Computed properties of Ge4S3Se5 (C2)

The starting structure is that of GeSe2 (I-42d), with 3/8 of the Se replaced by S in one ordered arrangement.

GPAW relaxed the cell in PBE, with GPAW's PBE PAW data sets, plane waves to 400 eV, Gaussian smearing of 0.02 eV. That geometry also served for the hybrid PBE0@PBE (GPAW) and GLLB-SC (GPAW). A copy was also relaxed with the machine-learned potential PET-OMat-S.

Computing times, on virtual CPUs of a shared server
Method | k-points | One run
PBE (GPAW) | 5×5×3 | 3 min on 2 CPUs
GLLB-SC (GPAW) | 5×5×3 | 3.1 min on 2 CPUs
PBE0@PBE (GPAW) | 3×3×2 | 4.1 min on 2 CPUs
PET-OMat-S | n/a | under 1 s on 1 CPU
One run is the wall time to compute the 12-atom cell from scratch, at fixed geometry with those k-points, plus any analysis of its bands, orbitals and charges, which differs between methods.

The PBE0@PBE k-mesh misses a band edge, which was reached by a step of 0.11 eV along the PBE bands. The formation energy's elemental references include the S8 molecule.

Property | Method and value
Band gap (eV) | PBE gives 1.80, PBE0@PBE gives 3.45, GLLB-SC gives 3.11
Formation energy (eV/atom) | PBE gives −0.284, PET-OMat-S gives −0.279
Volume per atom (Å³) | PBE gives 27.92, PET-OMat-S gives 28.38
Bulk modulus (GPa) | PET-OMat-S gives 17
Harmonic-mean electron mass (m_e) | PBE gives 1.693

In PBE the gap is indirect; the valence edge is mainly Se p; the conduction edge is mainly Se p and Ge s.

At 0 K, PET-OMat-S finds no imaginary vibration in a supercell of 48 atoms.

{"space_group": "C2 (No. 5)", "abc_angstrom": [11.238, 5.926, 11.108], "angles": [90, 115.05, 90], "sites": [["S", "4c", 0.1004, 0.1853, 0.3523], ["S", "2a", 0, 0.2103, 0], ["Ge", "4c", 0.0543, 0.4312, 0.1823], ["Ge", "4c", 0.4315, 0.4411, 0.3088], ["Se", "4c", 0.2414, 0.6755, 0.2507], ["Se", "4c", 0.373, 0.1856, 0.1254], ["Se", "2b", 0, 0.7022, 0.5]]}